Computed properties of AgAu2Cu2 (C2/m)

AgAu2Cu2 was derived from Au3Cu2 (C2/m) by replacing 33.3% of the Au by Ag in an ordered pattern.

We optimised the atoms and lattice with plane-wave r2SCAN in our DFT code, keeping the symmetry. For comparison we relaxed it with the hybrid HSE06 (our DFT code), PBEsol (our DFT code) and the machine-learned potential PET-OMAD-S.

Computing times, on virtual CPUs of a shared AMD EPYC server
Method | k-points | One run
r2SCAN (our DFT code) | 12×12×9 | 2.4 min on 1 CPU
PBEsol (our DFT code) | 12×12×9 | 1.7 min on 1 CPU
OFR2 (VASP) | 12×12×9 | not given
r2SCAN+SOC (our DFT code) | 12×12×9 | 73 s on 4 CPUs
HSE06 (our DFT code) | 10×10×7 | 35 s on 8 CPUs
PET-OMAD-S | n/a | under 1 s on 1 CPU
One run is the wall time to compute the 5-atom cell from scratch, at fixed geometry with those k-points, plus any analysis of its bands, orbitals and charges, which differs between methods.

HSE06 tends to make a metal's bands too wide and its moments too large, so a GGA is often nearer to measurement. The density of states is a broadened average over interpolated bands, and can be 20% or more from the value at the Fermi level itself.

data_AgAu2Cu2
_symmetry_space_group_name_H-M 'C2/m'
_symmetry_Int_Tables_number 12
_cell_length_a 8.385
_cell_length_b 4.068
_cell_length_c 5.817
_cell_angle_alpha 90
_cell_angle_beta 130.13
_cell_angle_gamma 90
loop_
_atom_site_label
_atom_site_fract_x
_atom_site_fract_y
_atom_site_fract_z
Cu1 0.4122 0 0.219
Ag1 0 0 0
Au1 0.2076 0 0.6301

At 0 K, r2SCAN finds no imaginary vibration at the zone centre. Its r2SCAN energy of mixing from Au3Cu2 and Ag3Cu2 in the C2/m structure is −31 meV/atom.

Property | r2SCAN | HSE06 | PBEsol | PET-OMAD-S
Formation energy (eV/atom) | −0.012 | −0.038 | −0.009 | −0.012
Volume per atom (Å³) | 15.17 | 15.49 | 14.79 | 14.75
Bulk modulus (GPa) | n/a | n/a | 158 | 147
Density of states within 0.4 eV of E_F (states/eV per atom) | 0.27 | 0.22 | 0.28 | n/a
Shear modulus (GPa) | n/a | n/a | 32 | 31
Debye temperature from elasticity (K) | n/a | n/a | 205 | 204

It has no band gap in r2SCAN. It has none in HSE06 either. Local-orbital vdW-DF-cx in the program SIESTA has no result, as it relaxes the crystal to another structure.